AgCuAl2 (P-6m2)

The starting structure is that of AgAl (P-6m2), with 1/2 of the Ag replaced by Cu in one ordered arrangement.

The DFT code relaxed the cell in PBEsol, with the DFT code's soft PAW datasets, plane waves to 420 eV, Gaussian smearing of 0.1 eV. A copy was also relaxed with the machine-learned potential SevenNet-0.

Computing times, on virtual CPUs of a shared Intel Xeon (Granite Rapids) server
Method | k-points | One run
PBEsol | 16×16×5 | 34 s on 1 CPU
r2SCAN+SOC | 16×16×5 | 4.7 min on 1 CPU
SevenNet-0 | n/a | under 1 s on 1 CPU
One run is the wall time to compute the 4-atom cell from scratch, at fixed geometry with those k-points, plus any analysis of its bands, orbitals and charges, which differs between methods.

The density of states is a broadened average over interpolated bands, and can be 20% or more from the value at the Fermi level itself. The Fermi velocity is from interpolated bands, which at times puts it 10 to 20% too low.

Hexagonal, P-6m2 (No. 187), with a = 2.850 Å, c = 8.389 Å
Al 2g (0, 0, 0.233)
Cu 1e (2/3, 1/3, 0)
Ag 1f (2/3, 1/3, 1/2)

Property | Method and value
Formation energy (eV/atom) | PBEsol gives −0.097, SevenNet-0 gives −0.094
Volume per atom (Å³) | PBEsol gives 14.75, SevenNet-0 gives 15.55
Bulk modulus (GPa) | PBEsol gives 115, SevenNet-0 gives 99
Density of states at E_F (states/eV per atom) | PBEsol gives 0.25
Shear modulus (GPa) | PBEsol gives 42, SevenNet-0 gives 20
Debye temperature from elasticity (K) | PBEsol gives 352, SevenNet-0 gives 243
Highest phonon at Γ (cm⁻¹) | PBEsol gives 291, SevenNet-0 gives 286
Mean Fermi velocity (10⁵ m/s) | PBEsol gives 8.5

It has no band gap in PBEsol.

At 0 K, PBEsol finds no imaginary vibration at the zone centre, though SevenNet-0 finds it unstable, with imaginary vibration in a supercell of 64 atoms (down to 53i cm⁻¹).